Monoclinic CuAg2TeS3Br from first principles

CuAg2TeS3Br was built from Cu3TeS3Cl (R3m) by replacing 66.7% of the Cu by Ag in an ordered pattern, then replacing Cl by Br.

The geometry is from PBE (VASP, 500 eV cutoff) under symmetry constraints. Values from PBEsol (GPAW) follow a separate relaxation.

Computing times, on virtual CPUs of a shared server
Method | k-points | One run
PBE (VASP) | 4×4×4 | not given
PBEsol (GPAW) | 4×4×4 | 72 s on 2 CPUs
One run is the wall time to compute the 8-atom cell from scratch, at fixed geometry with those k-points, plus any analysis of its bands, orbitals and charges, which differs between methods.

Spin-orbit coupling is left out of the properties listed below, though the crystal holds Te. The formation energy's elemental references include the Br2 molecule and the S8 molecule.

Property | PBE | PBEsol
Band gap (eV) | 0.89 | 0.90
Formation energy (eV/atom) | −0.159 | −0.177
Volume per atom (Å³) | 24.44 | 22.77
Harmonic-mean electron mass (m_e) | 0.264 | 0.251
Highest TO phonon at Γ (cm⁻¹) | 327 | n/a

In PBE the gap is direct; the valence edge is mainly Cu d and S p.

At 0 K, PBE finds no imaginary vibration at the zone centre.

The crystal is monoclinic (Cm). Its primitive cell in POSCAR format:
CuAg2TeS3Br
1.0
3.7741 2.3952 3.7286
-3.7741 2.3952 3.7286
0 -4.6209 3.6217
S Br Ag Cu Te
3 1 2 1 1
Direct
0.0296 0.0296 0.5751
0.5333 0.0195 0.0048
0.0195 0.5333 0.0048
0.4149 0.4149 0.4589
0.2174 0.8193 0.2162
0.8193 0.2174 0.2162
0.2259 0.2259 0.8188
0.7675 0.7675 0.7328

Te has 3 S at 2.42 to 2.44 Å.